Relaxed structures: Sc4As3S

In Sc4As3S, every As atom was replaced by P or Sb. Each began in the structure of Sc4As3S, and the atoms and the lattice relaxed within its symmetry.

Sc4As3S (Cmmm), relaxed in LDA (CP2K):
{"group": "Cmmm", "cell": {"a": 7.496, "b": 10.59, "c": 3.744}, "sites": [["As", "2c", 0, 0.5, 0.5], ["As", "4e", 0.25, 0.25, 0], ["S", "2d", 0, 0, 0.5], ["Sc", "4g", 0.2483, 0, 0], ["Sc", "4j", 0, 0.2487, 0.5]]}

Sc4P3S (Cmmm), relaxed in r2SCAN+SOC (our DFT code):
{"group": "Cmmm", "cell": {"a": 7.491, "b": 10.575, "c": 3.74}, "sites": [["P", "2c", 0, 0.5, 0.5], ["P", "4e", 0.25, 0.25, 0], ["S", "2d", 0, 0, 0.5], ["Sc", "4g", 0.2446, 0.5, 0], ["Sc", "4j", 0, 0.252, 0.5]]}

Sc4Sb3S (Cmmm), relaxed in r2SCAN+SOC (our DFT code):
{"group": "Cmmm", "cell": {"a": 8.128, "b": 11.45, "c": 4.041}, "sites": [["S", "2d", 0, 0, 0.5], ["Sb", "2c", 0, 0.5, 0.5], ["Sb", "4e", 0.25, 0.25, 0], ["Sc", "4g", 0.2368, 0, 0], ["Sc", "4j", 0, 0.2416, 0.5]]}

Sc4Sb3S (Cmmm), relaxed in LDA (CP2K):
{"group": "Cmmm", "cell": {"a": 7.946, "b": 11.187, "c": 3.941}, "sites": [["S", "2d", 0, 0, 0.5], ["Sb", "2c", 0, 0.5, 0.5], ["Sb", "4e", 0.25, 0.25, 0], ["Sc", "4g", 0.2328, 0, 0], ["Sc", "4j", 0, 0.2399, 0.5]]}

Sc4Sb3S (Cmmm), held on the lattice of Sc4As3S, relaxed in r2SCAN (our DFT code):
{"group": "Cmmm", "cell": {"a": 7.659, "b": 10.821, "c": 3.828}, "sites": [["S", "2d", 0, 0, 0.5], ["Sb", "2c", 0, 0.5, 0.5], ["Sb", "4e", 0.25, 0.25, 0], ["Sc", "4g", 0.2319, 0, 0], ["Sc", "4j", 0, 0.2399, 0.5]]}

Sc4Sb3S (Cmmm), held on the lattice of Sc4As3S, relaxed in PBEsol (our DFT code):
{"group": "Cmmm", "cell": {"a": 7.569, "b": 10.694, "c": 3.782}, "sites": [["S", "2d", 0, 0, 0.5], ["Sb", "2c", 0, 0.5, 0.5], ["Sb", "4e", 0.25, 0.25, 0], ["Sc", "4g", 0.2292, 0, 0], ["Sc", "4j", 0, 0.2386, 0.5]]}

Sc4Sb3S (Cmmm), held on the lattice of Sc4As3S, relaxed in r2SCAN+SOC (our DFT code):
{"group": "Cmmm", "cell": {"a": 7.66, "b": 10.82, "c": 3.827}, "sites": [["S", "2d", 0, 0, 0.5], ["Sb", "2c", 0, 0.5, 0.5], ["Sb", "4e", 0.25, 0.25, 0], ["Sc", "4g", 0.2319, 0, 0], ["Sc", "4j", 0, 0.2399, 0.5]]}

Sc4Sb3S (Cmmm), held on the lattice of Sc4As3S, relaxed in HSE06 (our DFT code):
{"group": "Cmmm", "cell": {"a": 7.635, "b": 10.808, "c": 3.82}, "sites": [["S", "2d", 0, 0, 0.5], ["Sb", "2c", 0, 0.5, 0.5], ["Sb", "4e", 0.25, 0.25, 0], ["Sc", "4g", 0.2324, 0, 0], ["Sc", "4j", 0, 0.2398, 0.5]]}
